Orthorhombic ScNbGe4 from first principles

This crystal was built from ScNbSi4 (F222; itself made from TiSi2 by substitution) by replacing Si by Ge.

Structure relaxed by PBEsol in the program VASP. Relaxed separately: the machine-learned potential PET-OMAD-S.

Computing times, on virtual CPUs of a shared server
Method | k-points | One run
PBEsol (VASP) | 11×11×11 | 2.8 min on 4 CPUs
r2SCAN (VASP) | 11×11×11 | 4.7 min on 8 CPUs
PET-OMAD-S | n/a | under 1 s on 1 CPU
One run is the wall time to compute the 6-atom cell from scratch, at fixed geometry with those k-points, plus any analysis of its bands, orbitals and charges, which differs between methods.

The density of states is a broadened average over interpolated bands, and can be 20% or more from the value at the Fermi level itself.

data_ScNbGe4
_symmetry_space_group_name_H-M 'F222'
_symmetry_Int_Tables_number 22
_cell_length_a 5.097
_cell_length_b 8.728
_cell_length_c 8.956
_cell_angle_alpha 90
_cell_angle_beta 90
_cell_angle_gamma 90
loop_
_atom_site_label
_atom_site_fract_x
_atom_site_fract_y
_atom_site_fract_z
Ge1 0 0.1619 0
Ge2 0.25 0.0844 0.25
Sc1 0 0 0.5
Nb1 0.25 0.25 0.75

Property | PBEsol | PET-OMAD-S
Formation energy (eV/atom) | −0.490 | −0.483
Volume per atom (Å³) | 16.60 | 16.63
Bulk modulus (GPa) | n/a | 114
Density of states at E_F (states/eV per atom) | 0.35 | n/a

It has no band gap in PBEsol, and the states at the Fermi level are mainly Nb d, Ge p and Sc d.

At 0 K, PET-OMAD-S finds no imaginary vibration in a supercell of 48 atoms.